Tetragonal MgRuAs from first principles

The starting structure is a calculated one, made by putting other elements into a structure from the Materials Project or the Crystallography Open Database and relaxing it with the learned potential PET-OMat.

We optimised the atoms and lattice with plane-wave r2SCAN in our DFT code, keeping the symmetry. For comparison we relaxed it with the hybrid HSE06 (our DFT code).

Computing times, on virtual CPUs of a shared AMD EPYC server
Method | k-points | One run
r2SCAN (our DFT code) | 9×9×6 | 35 s on 1 CPU
r2SCAN+SOC (our DFT code) | 9×9×6 | 61 s on 1 CPU
rMS-RPBEl (VASP) | 9×9×6 | not given
HSE06 (our DFT code) | 7×7×5 | 33 s on 4 CPUs
HSEsol (our DFT code) | 7×7×5 | 64 s on 2 CPUs
PBEsol+DMFT (w2dynamics) | 10×10×8 | not given
One run is the wall time to compute the 6-atom cell from scratch, at fixed geometry with those k-points, plus any analysis of its bands, orbitals and charges, which differs between methods. DMFT's k-points and times are for primitive cells, which can have fewer atoms, and one run covers its bands and all the iterations of its loop.

The plasma energy is the unscreened one, from the bands' slopes on the Fermi surface, which was sampled on a fine grid of its own, and not on the k-mesh. It is not the plasmon's energy, which is shifted by transitions between bands. Among metals that have been measured, Drude fits to optical data mostly come within 10% of such values for simple and noble metals. They are up to about 40% lower for transition metals and their compounds, and lower still for strongly correlated ones. The mean over directions is a root mean square, and can be far from the value in any one direction: here the values in the basal plane and along c differ by a factor of up to 1.9. The resistivity is only the part that phonons cause in a perfect, ordered crystal, by the Boltzmann equation with harmonic phonons and no thermal expansion. In tests, half of 74 compounds measured 1.1 to 2 times r2SCAN's value, or 1.2 to 2.1 times PBEsol's, in part from their defects. A quarter measured more, carbides often several times as much, and a few about a third less than was computed. With a mean free path under about 3 nm a real metal's resistivity begins to saturate. That is left out, and may be why PBEsol puts titanium's and vanadium's about 25% high. Vanadium's is 60% high in r2SCAN, which makes its coupling too strong. The mean over directions is the inverse of the mean conductivity, and is near a polycrystal's value. HSE06 tends to make a metal's bands too wide and its moments too large, so a GGA is often nearer to measurement.

The crystal is tetragonal (P4/nmm). Its primitive cell in fractional coordinates:
a, b, c = 4.148, 4.148, 5.922 Å; α, β, γ = 90°, 90°, 90°
Mg 0.5 0 0.3118
Mg 0 0.5 0.6882
As 0.5 0 0.7664
As 0 0.5 0.2336
Ru 0 0 0
Ru 0.5 0.5 0

Property | r2SCAN | HSE06
Formation energy (eV/atom) | −0.464 | −0.555
Volume per atom (Å³) | 16.99 | 16.82
Resistivity from phonons at 300 K (mean over directions), in μΩ cm | 84.3 | n/a
Drude plasma energy (mean over directions), in eV | 3.86 | n/a

It has no band gap in r2SCAN. It has none in HSE06 or HSEsol either. Dynamical mean-field theory (PBEsol+DMFT in w2dynamics; U = 4.7 eV and J = 0.62 eV on Ru d; a static U of 2 eV on As p) describes the paramagnet at 600 K. Such results depend on U and J, and some true Mott insulators stay metals. The paramagnet is a Fermi liquid. It has a mass enhancement of 1.1 and no large unscreened d moment.

At 0 K, r2SCAN finds no imaginary vibration in a supercell of 108 atoms.